Relaxed structures: Mg2La4HgSn

In Mg2La4HgSn, a fraction x of the Mg atoms was replaced by Ag. Every composition used one cell of 8 atoms with 2 of these sites, and the atoms and the lattice relaxed.

Mg2La4HgSn (Pmmm), relaxed in PBEsol (our DFT code):
{"group": "Pmmm", "cell": {"a": 4.25, "b": 7.276, "c": 7.566}, "sites": [["Hg", "1c", 0, 0, 0.5], ["La", "4v", 0.5, 0.2383, 0.2481], ["Mg", "1e", 0, 0.5, 0], ["Mg", "1g", 0, 0.5, 0.5], ["Sn", "1a", 0, 0, 0]]}

Mg2La4HgSn (Pmmm), relaxed in r2SCAN+D3(BJ) (our DFT code):
{"group": "Pmmm", "cell": {"a": 4.269, "b": 7.345, "c": 7.671}, "sites": [["Hg", "1c", 0, 0, 0.5], ["La", "4v", 0.5, 0.2394, 0.2479], ["Mg", "1e", 0, 0.5, 0], ["Mg", "1g", 0, 0.5, 0.5], ["Sn", "1a", 0, 0, 0]]}

Mg2La4HgSn (Pmmm), relaxed in HSE06 (our DFT code):
{"group": "Pmmm", "cell": {"a": 4.254, "b": 7.487, "c": 7.724}, "sites": [["Hg", "1c", 0, 0, 0.5], ["La", "4v", 0.5, 0.2413, 0.2462], ["Mg", "1e", 0, 0.5, 0], ["Mg", "1g", 0, 0.5, 0.5], ["Sn", "1a", 0, 0, 0]]}

Mg2La4HgSn (Pmmm), relaxed in HISS (our DFT code):
{"group": "Pmmm", "cell": {"a": 4.257, "b": 7.504, "c": 7.749}, "sites": [["Hg", "1c", 0, 0, 0.5], ["La", "4v", 0.5, 0.241, 0.2464], ["Mg", "1e", 0, 0.5, 0], ["Mg", "1g", 0, 0.5, 0.5], ["Sn", "1a", 0, 0, 0]]}

Mg2La4HgSn (Pmmm), relaxed in LDA (CP2K):
{"group": "Pmmm", "cell": {"a": 4.249, "b": 7.247, "c": 7.513}, "sites": [["Hg", "1c", 0, 0, 0.5], ["La", "4v", 0.5, 0.2387, 0.2487], ["Mg", "1e", 0, 0.5, 0], ["Mg", "1g", 0, 0.5, 0.5], ["Sn", "1a", 0, 0, 0]]}

MgAgLa4HgSn (Pmmm), relaxed in PBEsol (our DFT code):
{"group": "Pmmm", "cell": {"a": 4.181, "b": 7.31, "c": 7.445}, "sites": [["Ag", "1c", 0, 0, 0.5], ["Hg", "1e", 0, 0.5, 0], ["La", "4v", 0.5, 0.239, 0.2457], ["Mg", "1g", 0, 0.5, 0.5], ["Sn", "1a", 0, 0, 0]]}

MgAgLa4HgSn (Pmmm), relaxed in r2SCAN+D3(BJ) (our DFT code):
{"group": "Pmmm", "cell": {"a": 4.183, "b": 7.454, "c": 7.52}, "sites": [["Ag", "1c", 0, 0, 0.5], ["Hg", "1e", 0, 0.5, 0], ["La", "4v", 0.5, 0.2399, 0.2462], ["Mg", "1g", 0, 0.5, 0.5], ["Sn", "1a", 0, 0, 0]]}

MgAgLa4HgSn (Pmmm), relaxed in OFR2 (VASP):
{"group": "Pmmm", "cell": {"a": 4.155, "b": 7.41, "c": 7.51}, "sites": [["Ag", "1c", 0, 0, 0.5], ["Hg", "1e", 0, 0.5, 0], ["La", "4v", 0.5, 0.2393, 0.2458], ["Mg", "1g", 0, 0.5, 0.5], ["Sn", "1a", 0, 0, 0]]}

MgAgLa4HgSn (Pmmm), relaxed in HSE06 (our DFT code):
{"group": "Pmmm", "cell": {"a": 4.186, "b": 7.566, "c": 7.629}, "sites": [["Ag", "1c", 0, 0, 0.5], ["Hg", "1e", 0, 0.5, 0], ["La", "4v", 0.5, 0.2401, 0.2451], ["Mg", "1g", 0, 0.5, 0.5], ["Sn", "1a", 0, 0, 0]]}

MgAgLa4HgSn (Pmmm), relaxed in HISS (our DFT code):
{"group": "Pmmm", "cell": {"a": 4.189, "b": 7.598, "c": 7.64}, "sites": [["Ag", "1c", 0, 0, 0.5], ["Hg", "1e", 0, 0.5, 0], ["La", "4v", 0.5, 0.2406, 0.2449], ["Mg", "1g", 0, 0.5, 0.5], ["Sn", "1a", 0, 0, 0]]}

MgAgLa4HgSn (Pmmm), relaxed in LDA (CP2K):
{"group": "Pmmm", "cell": {"a": 4.149, "b": 7.264, "c": 7.44}, "sites": [["Ag", "1c", 0, 0, 0.5], ["Hg", "1e", 0, 0.5, 0], ["La", "4v", 0.5, 0.2398, 0.2462], ["Mg", "1g", 0, 0.5, 0.5], ["Sn", "1a", 0, 0, 0]]}

Ag2La4HgSn (Pmmm), relaxed in PBEsol (our DFT code):
{"group": "Pmmm", "cell": {"a": 3.71, "b": 7.595, "c": 7.833}, "sites": [["Ag", "1c", 0, 0, 0.5], ["Ag", "1g", 0, 0.5, 0.5], ["Hg", "1e", 0, 0.5, 0], ["La", "4v", 0.5, 0.2502, 0.2582], ["Sn", "1a", 0, 0, 0]]}

Ag2La4HgSn (Pmmm), relaxed in OFR2 (VASP):
{"group": "Pmmm", "cell": {"a": 3.757, "b": 7.631, "c": 7.802}, "sites": [["Ag", "1c", 0, 0, 0.5], ["Ag", "1g", 0, 0.5, 0.5], ["Hg", "1e", 0, 0.5, 0], ["La", "4v", 0.5, 0.2502, 0.2579], ["Sn", "1a", 0, 0, 0]]}

Ag2La4HgSn (Pmmm), relaxed in HSE06 (our DFT code):
{"group": "Pmmm", "cell": {"a": 3.832, "b": 7.725, "c": 7.93}, "sites": [["Ag", "1c", 0, 0, 0.5], ["Ag", "1g", 0, 0.5, 0.5], ["Hg", "1e", 0, 0.5, 0], ["La", "4v", 0.5, 0.2496, 0.254], ["Sn", "1a", 0, 0, 0]]}

Ag2La4HgSn (Pmmm), relaxed in HISS (our DFT code):
{"group": "Pmmm", "cell": {"a": 3.839, "b": 7.753, "c": 7.941}, "sites": [["Ag", "1c", 0, 0, 0.5], ["Ag", "1g", 0, 0.5, 0.5], ["Hg", "1e", 0, 0.5, 0], ["La", "4v", 0.5, 0.2499, 0.253], ["Sn", "1a", 0, 0, 0]]}

Ag2La4HgSn (Pmmm), relaxed in LDA (CP2K):
{"group": "Pmmm", "cell": {"a": 3.678, "b": 7.543, "c": 7.811}, "sites": [["Ag", "1c", 0, 0, 0.5], ["Ag", "1g", 0, 0.5, 0.5], ["Hg", "1e", 0, 0.5, 0], ["La", "4v", 0.5, 0.2506, 0.2579], ["Sn", "1a", 0, 0, 0]]}
